Crystal record: Cs2Nb2I3Br3 (Amm2)

The starting structure is that of CsVI3 (P6_3/mmc), with V replaced by Nb and half of the I replaced by Br in one ordered arrangement.

We optimised the atoms and lattice with plane-wave LDA in our DFT code, keeping the symmetry. We then ran the hybrid HSE06@PBE (GPAW) on the result. For comparison we relaxed it with the machine-learned potential SevenNet-l3i5.

Computing times, on virtual CPUs of a shared Intel Xeon (Granite Rapids) server
Method | k-points | One run
LDA (our DFT code) | 5×4×4 | 2.6 min on 1 CPU
r2SCAN (VASP) | 5×4×4 | not given
HSE06@PBE (GPAW) | 3×2×2 | not given
SevenNet-l3i5 | n/a | under 1 s on 1 CPU
One run is the wall time to compute the 10-atom cell from scratch, at fixed geometry with those k-points, plus any analysis of its bands, orbitals and charges, which differs between methods.

The HSE06@PBE k-mesh misses a band edge, which was reached by a step of 0.13 eV along the LDA bands. Spin-orbit coupling is left out of the properties listed below, though the crystal holds I. The formation energy's elemental references include the Br2 molecule and the I2 molecule.

Band gap (eV): LDA gives 0.67, HSE06@PBE gives 1.44
Formation energy (eV/atom): LDA gives −1.304, SevenNet-l3i5 gives −1.063
Volume per atom (Å³): LDA gives 32.34, SevenNet-l3i5 gives 40.45
Harmonic-mean electron mass (m_e): LDA gives 1.524
Highest TO phonon at Γ (cm⁻¹): LDA gives 295, SevenNet-l3i5 gives 282

In LDA the gap is indirect; the valence edge is mainly Nb d; the conduction edge is mainly Nb d.

At 0 K, LDA finds a vibration that is very soft or unstable.

The crystal is orthorhombic (Amm2). Its primitive cell in extended XYZ format, in Å:
10
Lattice="-5.7504 -0.0001 0 0.0001 -3.994 7.0411 -0.0001 3.994 7.0411" pbc="T T T"
Br -2.875 -1.964 5.708
Br -2.875 1.963 5.708
Br 0 0 11.845
Nb -1.684 0 14.008
Nb -4.067 0 14.008
I 0 -1.938 8.105
I 0 1.938 8.105
I -2.875 0 2.496
Cs -2.875 0 9.692
Cs 0 0 4.82